Relaxed structures: Ca4Al3Si

One point defect at a time was put into Ca4Al3Si: Al-on-Si antisite; Ca vacancy (next to 5 Al and 2 Si). The perfect cell has 32 atoms. Its lattice was held, and the atoms relaxed.

Ca4Al3Si (Pmm2), relaxed in r2SCAN+D3(BJ):
{"group": "Pmm2", "cell": {"a": 4.178, "b": 4.504, "c": 11.364}, "sites": [["Al", "1a", 0, 0, 0.1982], ["Al", "1b", 0, 0.5, 0.7083], ["Al", "1d", 0.5, 0.5, 0.5721], ["Ca", "1a", 0, 0, 0.4938], ["Ca", "1b", 0, 0.5, 0.999], ["Ca", "1c", 0.5, 0, 0.7896], ["Ca", "1d", 0.5, 0.5, 0.2765], ["Si", "1c", 0.5, 0, 0.0707]]}

A neutral Al-on-Si antisite in Ca4Al3Si (Pmm2), 32-atom cell, relaxed in r2SCAN:
{"group": "Fmm2", "cell": {"a": 9.097, "b": 16.794, "c": 22.843}, "sites": [["Al", "4a", 0, 0, 0.3403], ["Al", "8b", 0.25, 0.25, 0.0885], ["Al", "8c", 0, 0.1241, 0.7754], ["Al", "8c", 0, 0.1277, 0.2761], ["Al", "8d", 0.249, 0, 0.0886], ["Al", "16e", 0.2477, 0.1252, 0.0215], ["Ca", "4a", 0, 0, 0.4843], ["Ca", "4a", 0, 0, 0.98], ["Ca", "8b", 0.25, 0.25, 0.2365], ["Ca", "8c", 0, 0.1253, 0.6274], ["Ca", "8c", 0, 0.1254, 0.1276], ["Ca", "8c", 0, 0.2488, 0.4809], ["Ca", "8d", 0.2485, 0, 0.7361], ["Ca", "16e", 0.246, 0.1274, 0.8756], ["Si", "4a", 0, 0, 0.8388], ["Si", "8c", 0, 0.2484, 0.8386]]}

A neutral Al-on-Si antisite in Ca4Al3Si (Pmm2), 32-atom cell, relaxed in PBEsol:
{"group": "Fmm2", "cell": {"a": 8.684, "b": 17.088, "c": 22.645}, "sites": [["Al", "4a", 0, 0, 0.1591], ["Al", "8b", 0.25, 0.25, 0.4116], ["Al", "8c", 0, 0.1243, 0.7254], ["Al", "8c", 0, 0.1277, 0.2245], ["Al", "8d", 0.2459, 0, 0.4116], ["Al", "16e", 0.2453, 0.1252, 0.4781], ["Ca", "4a", 0, 0, 0.0167], ["Ca", "4a", 0, 0, 0.5225], ["Ca", "8b", 0.25, 0.25, 0.2639], ["Ca", "8c", 0, 0.1247, 0.8716], ["Ca", "8c", 0, 0.1259, 0.3701], ["Ca", "8c", 0, 0.2481, 0.0203], ["Ca", "8d", 0.2487, 0, 0.7647], ["Ca", "16e", 0.2463, 0.1285, 0.6234], ["Si", "4a", 0, 0, 0.6616], ["Si", "8c", 0, 0.2486, 0.6617]]}

A neutral Al-on-Si antisite in Ca4Al3Si (Pmm2), 32-atom cell, relaxed in r2SCAN+D3(BJ):
{"group": "Fmm2", "cell": {"a": 9.008, "b": 16.712, "c": 22.728}, "sites": [["Al", "4a", 0, 0, 0.3404], ["Al", "8b", 0.25, 0.25, 0.0888], ["Al", "8c", 0, 0.1241, 0.7753], ["Al", "8c", 0, 0.1276, 0.2759], ["Al", "8d", 0.2489, 0, 0.0889], ["Al", "16e", 0.2474, 0.1252, 0.0213], ["Ca", "4a", 0, 0, 0.4839], ["Ca", "4a", 0, 0, 0.9794], ["Ca", "8b", 0.25, 0.25, 0.2363], ["Ca", "8c", 0, 0.1253, 0.6279], ["Ca", "8c", 0, 0.1254, 0.1282], ["Ca", "8c", 0, 0.2487, 0.4805], ["Ca", "8d", 0.2486, 0, 0.7359], ["Ca", "16e", 0.2461, 0.1275, 0.8758], ["Si", "4a", 0, 0, 0.8389], ["Si", "8c", 0, 0.2485, 0.8387]]}

A neutral Ca vacancy (next to 5 Al and 2 Si) in Ca4Al3Si (Pmm2), 32-atom cell, relaxed in r2SCAN:
{"group": "Fmm2", "cell": {"a": 9.097, "b": 16.794, "c": 22.843}, "sites": [["Al", "4a", 0, 0, 0.3399], ["Al", "4a", 0, 0, 0.8287], ["Al", "8c", 0, 0.1249, 0.2719], ["Al", "8c", 0, 0.1286, 0.7711], ["Al", "8c", 0, 0.2479, 0.3396], ["Al", "16e", 0.2456, 0.1222, 0.0262], ["Ca", "4a", 0, 0, 0.4881], ["Ca", "8b", 0.25, 0.25, 0.2302], ["Ca", "8c", 0, 0.1223, 0.1239], ["Ca", "8c", 0, 0.1243, 0.6253], ["Ca", "8c", 0, 0.2461, 0.4872], ["Ca", "8d", 0.2456, 0, 0.2306], ["Ca", "16e", 0.2448, 0.1231, 0.879], ["Si", "8b", 0.25, 0.25, 0.0886], ["Si", "8d", 0.245, 0, 0.5912]]}

A neutral Ca vacancy (next to 5 Al and 2 Si) in Ca4Al3Si (Pmm2), 32-atom cell, relaxed in PBEsol:
{"group": "Fmm2", "cell": {"a": 8.684, "b": 17.088, "c": 22.645}, "sites": [["Al", "4a", 0, 0, 0.1698], ["Al", "4a", 0, 0, 0.6601], ["Al", "8c", 0, 0.125, 0.7269], ["Al", "8c", 0, 0.1275, 0.2291], ["Al", "8c", 0, 0.2489, 0.6607], ["Al", "16e", 0.2308, 0.1209, 0.9751], ["Ca", "4a", 0, 0, 0.5111], ["Ca", "8b", 0.25, 0.25, 0.2714], ["Ca", "8c", 0, 0.124, 0.3761], ["Ca", "8c", 0, 0.1254, 0.8725], ["Ca", "8c", 0, 0.2424, 0.5125], ["Ca", "8d", 0.2458, 0, 0.7712], ["Ca", "16e", 0.2435, 0.1229, 0.1194], ["Si", "8b", 0.25, 0.25, 0.412], ["Si", "8d", 0.2492, 0, 0.4094]]}

A neutral Ca vacancy (next to 5 Al and 2 Si) in Ca4Al3Si (Pmm2), 32-atom cell, relaxed in r2SCAN+D3(BJ):
{"group": "Fmm2", "cell": {"a": 9.008, "b": 16.712, "c": 22.728}, "sites": [["Al", "4a", 0, 0, 0.3403], ["Al", "4a", 0, 0, 0.8295], ["Al", "8c", 0, 0.1248, 0.2717], ["Al", "8c", 0, 0.1285, 0.7708], ["Al", "8c", 0, 0.2479, 0.3399], ["Al", "16e", 0.2431, 0.1218, 0.0259], ["Ca", "4a", 0, 0, 0.488], ["Ca", "8b", 0.25, 0.25, 0.2297], ["Ca", "8c", 0, 0.1228, 0.1245], ["Ca", "8c", 0, 0.1244, 0.6251], ["Ca", "8c", 0, 0.2455, 0.487], ["Ca", "8d", 0.2458, 0, 0.2302], ["Ca", "16e", 0.2441, 0.1229, 0.8796], ["Si", "8b", 0.25, 0.25, 0.0885], ["Si", "8d", 0.2456, 0, 0.5912]]}
